Crystal record: Sn7S2SeTe4 (R3m)

This crystal was derived from Ge7S2SeTe4 (R3m; itself made from GeTe by substitution) by replacing Ge by Sn.

Structure relaxed by r2SCAN in our DFT code. Also run on that structure: the hybrid HSE06 (our DFT code). Relaxed separately: PBEsol (our DFT code) and the machine-learned potential PET-MAD-S 1.6.

Computing times, on virtual CPUs of a shared AMD EPYC server
Method | k-points | One run
r2SCAN (our DFT code) | 7×7×7 | 3.5 min on 2 CPUs
r2SCAN (VASP) | 7×7×7 | not given
PBEsol (our DFT code) | 7×7×7 | 1.8 min on 2 CPUs
SCAN (VASP) | 7×7×7 | not given
HSE06 (our DFT code) | 4×4×4 | 73 s on 8 CPUs
PET-MAD-S 1.6 | n/a | under 1 s on 1 CPU
One run is the wall time to compute the 14-atom cell from scratch, at fixed geometry with those k-points, plus any analysis of its bands, orbitals and charges, which differs between methods.

Spin-orbit coupling is left out of the properties listed below, though the crystal holds Te. The formation energy's elemental references include the S8 molecule.

The crystal is trigonal (R3m). Its primitive cell in fractional coordinates:
a, b, c = 4.346, 4.346, 25.586 Å; α, β, γ = 94.87°, 94.87°, 60°
S 0.9241 0.9241 0.7722
S 0.4975 0.4975 0.4925
Sn 0 0 0
Sn 0.2822 0.2822 0.8465
Sn 0.5738 0.5738 0.7215
Sn 0.8559 0.8559 0.5678
Sn 0.1473 0.1473 0.4419
Sn 0.4353 0.4353 0.3058
Sn 0.7176 0.7176 0.1529
Se 0.7874 0.7874 0.3623
Te 0.638 0.638 0.9139
Te 0.2118 0.2118 0.6354
Te 0.0733 0.0733 0.22
Te 0.3557 0.3557 0.0672

The polar vibrations of monochalcogenides of Ge, Sn or Pb are sensitive to the pseudopotential, the basis and, with a narrow gap or none, the k-mesh. Under one functional, two programs can differ on them by tens of cm⁻¹, and even on whether the cell is stable, so a difference between methods needn't come from the functional. At 0 K, r2SCAN finds no imaginary vibration at the zone centre, though PBEsol finds a vibration that is very soft or unstable.

Band gap (eV): r2SCAN gives 0.22, HSE06 gives 0.32, PBEsol gives 0.00
Formation energy (eV/atom): r2SCAN gives −0.313, PBEsol gives −0.353, PET-MAD-S 1.6 gives −0.325
Volume per atom (Å³): r2SCAN gives 29.75, PBEsol gives 28.04, PET-MAD-S 1.6 gives 29.87
Bulk modulus (GPa): PET-MAD-S 1.6 gives 28
Highest TO phonon at Γ (cm⁻¹): r2SCAN gives 206, PBEsol gives 204, PET-MAD-S 1.6 gives 203